Relaxed structures: Ba2PdPH

Films of Ba2PdPH were cut with (010) or (100) faces. Each has the bulk's composition, and bare surfaces. Indices refer to the conventional cell of the ordered crystal (P21/m). The in-plane lattice was held at the bulk's, and all atoms relaxed.

Ba2PdPH (P21/m), relaxed in PBEsol (VASP):
{"group": "P2_1/m", "cell": {"a": 6.81, "b": 4.395, "c": 8.612, "beta": 108.01}, "sites": [["Ba", "2e", 0.2259, 0.75, 0.4188], ["Ba", "2e", 0.2474, 0.75, 0.9492], ["H", "2e", 0.1687, 0.25, 0.1615], ["P", "2e", 0.3686, 0.25, 0.7111], ["Pd", "2e", 0.4379, 0.25, 0.2383]]}

Ba2PdPH (P21/m), relaxed in r2SCAN (VASP):
{"group": "P2_1/m", "cell": {"a": 6.873, "b": 4.466, "c": 8.764, "beta": 108.16}, "sites": [["Ba", "2e", 0.2276, 0.75, 0.4198], ["Ba", "2e", 0.2491, 0.75, 0.9496], ["H", "2e", 0.1681, 0.25, 0.1621], ["P", "2e", 0.3626, 0.25, 0.7109], ["Pd", "2e", 0.4354, 0.25, 0.2373]]}

Ba2PdPH (P21/m), relaxed in AM05 (SIESTA):
{"group": "P2_1/m", "cell": {"a": 6.928, "b": 4.408, "c": 8.645, "beta": 107.86}, "sites": [["Ba", "2e", 0.2299, 0.75, 0.4224], ["Ba", "2e", 0.2475, 0.75, 0.9464], ["H", "2e", 0.1633, 0.25, 0.1612], ["P", "2e", 0.3758, 0.25, 0.7136], ["Pd", "2e", 0.4281, 0.25, 0.2359]]}

The (010) surface of Ba2PdPH (P21/m), 8.8 Å film, relaxed in HSE06 (VASP):
20
Lattice="8.719 -0.0086 0 -2.1386 6.5807 0 0 0 19.5927" pbc="T T F"
H 5.497 5.262 5.998
Ba 7.645 1.53 6.199
Ba 3.262 1.622 6.174
P 1.099 3.742 6.629
Pd 5.456 3.82 6.862
P 5.442 1.9 8.368
Pd 1.131 2.042 8.351
Ba 3.238 5.039 8.643
Ba -1.042 4.908 8.704
H 1.148 0.823 9.486
H 5.432 5.749 10.107
Ba 3.342 1.533 10.95
Ba 7.622 1.664 10.888
Pd 5.45 4.53 11.242
P 1.138 4.672 11.225
Pd 1.124 2.752 12.731
P 5.482 2.831 12.964
Ba 3.318 4.95 13.419
Ba -1.065 5.042 13.394
H 1.084 1.31 13.595

The (010) surface of Ba2PdPH (P21/m), 8.8 Å film, relaxed in PBEsol (VASP):
20
Lattice="8.6118 0.0003 0 -2.1057 6.4767 0 0 0 19.5927" pbc="T T F"
H 5.424 5.15 5.892
Ba 7.554 1.545 6.249
Ba 3.238 1.568 6.25
P 1.116 3.725 6.645
Pd 5.388 3.781 6.845
Pd 1.115 2.052 8.372
P 5.385 1.982 8.46
Ba -1.043 4.82 8.694
Ba 3.233 4.95 8.668
H 1.108 0.813 9.483
H 5.398 5.664 10.11
Ba 3.273 1.527 10.924
Ba 7.549 1.657 10.899
P 1.121 4.495 11.132
Pd 5.391 4.425 11.221
Pd 1.118 2.696 12.747
P 5.39 2.752 12.948
Ba -1.048 4.932 13.344
Ba 3.268 4.909 13.343
H 1.082 1.327 13.701

The (010) surface of Ba2PdPH (P21/m), 8.8 Å film, relaxed in r2SCAN (VASP):
20
Lattice="8.7636 0.0006 0 -2.1426 6.5297 0 0 0 19.5927" pbc="T T F"
H 5.535 5.182 5.949
Ba 3.278 1.546 6.188
Ba 7.685 1.553 6.167
P 1.128 3.759 6.599
Pd 5.488 3.775 6.859
Pd 1.129 2.054 8.314
P 5.48 1.883 8.389
Ba 3.289 4.996 8.649
Ba -1.054 4.873 8.687
H 1.135 0.846 9.457
H 5.486 5.684 10.136
Ba 3.332 1.534 10.944
Ba 7.675 1.657 10.906
P 1.141 4.648 11.204
Pd 5.492 4.477 11.279
Pd 1.133 2.755 12.733
P 5.493 2.771 12.994
Ba -1.064 4.977 13.425
Ba 3.343 4.984 13.404
H 1.086 1.349 13.644

The (010) surface of Ba2PdPH (P21/m), 8.8 Å film, relaxed in AM05 (SIESTA):
20
Lattice="8.6459 -0.0071 0 -2.1195 6.5972 0 0 0 19.5927" pbc="T T F"
H 5.433 5.259 5.814
Ba 3.247 1.656 6.247
Ba 7.579 1.552 6.301
P 1.092 3.753 6.638
Pd 5.41 3.901 6.801
Pd 1.125 2.106 8.429
P 5.388 2.115 8.458
Ba -1.036 4.919 8.703
Ba 3.215 5.014 8.656
H 1.136 0.823 9.505
H 5.39 5.767 10.087
Ba 3.312 1.576 10.937
Ba 7.562 1.671 10.889
P 1.139 4.475 11.135
Pd 5.401 4.484 11.164
Pd 1.116 2.689 12.791
P 5.435 2.837 12.955
Ba 3.279 4.934 13.346
Ba -1.053 5.038 13.291
H 1.093 1.331 13.778

The (100) surface of Ba2PdPH (P21/m), 13.0 Å film, relaxed in HSE06 (VASP):
20
Lattice="4.4595 0 0 0 8.719 0 0 0 23.7724" pbc="T T F"
H 1.115 1.085 6.222
Ba 3.345 3.241 6.819
Ba 3.345 7.721 6.815
P 1.115 5.466 7.781
Pd 1.115 1.136 7.965
Pd 3.345 5.475 9.074
P 3.345 1.154 9.315
Ba 1.115 7.616 10.208
Ba 1.115 3.376 10.299
H 3.345 5.478 10.831
H 1.115 7.695 12.941
Ba 3.345 1.078 13.473
Ba 3.345 5.558 13.564
P 1.115 3.3 14.458
Pd 1.115 7.699 14.698
Pd 3.345 3.319 15.807
P 3.345 7.708 15.991
Ba 1.115 1.213 16.953
Ba 1.115 5.452 16.958
H 3.345 3.37 17.551

The (100) surface of Ba2PdPH (P21/m), 13.0 Å film, relaxed in PBEsol (VASP):
20
Lattice="4.3955 0 0 0 8.6118 0 0 0 23.7724" pbc="T T F"
H 1.099 1.071 6.315
Ba 3.297 3.194 6.85
Ba 3.297 7.628 6.854
P 1.099 5.392 7.846
Pd 1.099 1.122 8.054
Pd 3.297 5.404 9.068
P 3.297 1.144 9.312
Ba 1.099 7.514 10.245
Ba 1.099 3.341 10.339
H 3.297 5.421 10.816
H 1.099 7.591 12.956
Ba 3.297 1.059 13.434
Ba 3.297 5.498 13.528
P 1.099 3.256 14.46
Pd 1.099 7.607 14.704
Pd 3.297 3.278 15.718
P 3.297 7.62 15.927
Ba 1.099 1.206 16.922
Ba 1.099 5.384 16.919
H 3.297 3.329 17.458

The (100) surface of Ba2PdPH (P21/m), 13.0 Å film, relaxed in r2SCAN (VASP):
20
Lattice="4.4662 0 0 0 8.7636 0 0 0 23.7724" pbc="T T F"
H 1.117 1.096 6.282
Ba 3.35 3.251 6.829
Ba 3.35 7.772 6.823
P 1.117 5.494 7.792
Pd 1.117 1.146 8.024
Pd 3.35 5.504 9.059
P 3.35 1.166 9.345
Ba 1.117 7.646 10.224
Ba 1.117 3.407 10.332
H 3.35 5.516 10.811
H 1.117 7.725 12.961
Ba 3.35 1.07 13.441
Ba 3.35 5.595 13.549
P 1.117 3.312 14.427
Pd 1.117 7.737 14.714
Pd 3.35 3.332 15.749
P 3.35 7.747 15.98
Ba 1.117 1.227 16.943
Ba 1.117 5.469 16.949
H 3.35 3.382 17.491

The (100) surface of Ba2PdPH (P21/m), 13.0 Å film, relaxed in AM05 (SIESTA):
20
Lattice="4.4075 0 0 0 8.6459 0 0 0 23.7724" pbc="T T F"
H 1.102 1.081 6.189
Ba 3.306 3.214 6.83
Ba 3.306 7.66 6.832
P 1.102 5.419 7.792
Pd 1.102 1.128 7.948
Pd 3.306 5.427 9.074
P 3.306 1.145 9.278
Ba 1.102 7.549 10.225
Ba 1.102 3.35 10.309
H 3.306 5.433 10.83
H 1.102 7.63 12.943
Ba 3.306 1.067 13.463
Ba 3.306 5.514 13.547
P 1.102 3.272 14.495
Pd 1.102 7.636 14.699
Pd 3.306 3.289 15.825
P 3.306 7.644 15.981
Ba 1.102 1.203 16.943
Ba 1.102 5.404 16.94
H 3.306 3.336 17.584
